Cubic Sc3Ni20B6 from first principles

The starting structure is Materials Project mp-1194311.

Method
VASP relaxed the atoms and the lattice in PBE, with PBE PAW potentials (B, Sc_sv, Ni_pv), a 520 eV cutoff, Gaussian smearing of 0.1 eV and 4×4×4 k-points along the computed cell's own vectors. The spins are collinear and spin–orbit coupling is left out, so no moment has an orbital part. An atom's moment is the part within a sphere round it, so the atoms' moments needn't add up to the cell's.

Computing times, on virtual CPUs of a shared server
Method | k-points | Work | Runs | Total CPU time
PBE (VASP) | 4×4×4 | 1 cell of 29 atoms, relaxed | 2 | 65 min
A total includes any relaxation, mostly from another method's geometry, and further runs for band edges, spin states, other properties or references, whose cells and meshes can differ.

The PBE formation energy is against the pure elements, each relaxed by the same method, and has no fitted corrections. In a test on known compounds, such values lay typically 0.05 eV per atom from measured enthalpies, and over 0.18 in one case of ten. It doesn't show whether the crystal is stable against other compounds.

Results
Net spin moment of the 29-atom cell: PBE gives 0.00 μB
Formation energy: PBE gives −0.437 eV/atom
Volume: PBE gives 10.34 Å³ per atom

In PBE the state given has no atom with a moment of 0.1 μB or more, and no gap or one of under 0.1 eV. Its spins started with sizes of 1.5 μB on Ni. The crystal was relaxed from a start with parallel spins. No antiparallel start was tried, and one might keep its moments. The relaxation kept the symmetry of the atoms and their starting spins. Any distortions of under 0.02 Å were then averaged out.

Structure
The crystal is cubic, Fm-3m (No. 225), with a = 10.624 Å. These and the sites are of the conventional cell, and the computed one has 29 atoms.

Element | Site | Position | Spin moment in PBE (μB)
B | 24e | 0, 0, 0.2676 | 0.00
Sc | 4a | 0, 0, 0 | 0.00
Sc | 8c | 1/4, 1/4, 1/4 | 0.00
Ni | 32f | 0.1141, 0.1141, 0.3859 | 0.00
Ni | 48h | 0, 0.1715, 0.1715 | 0.00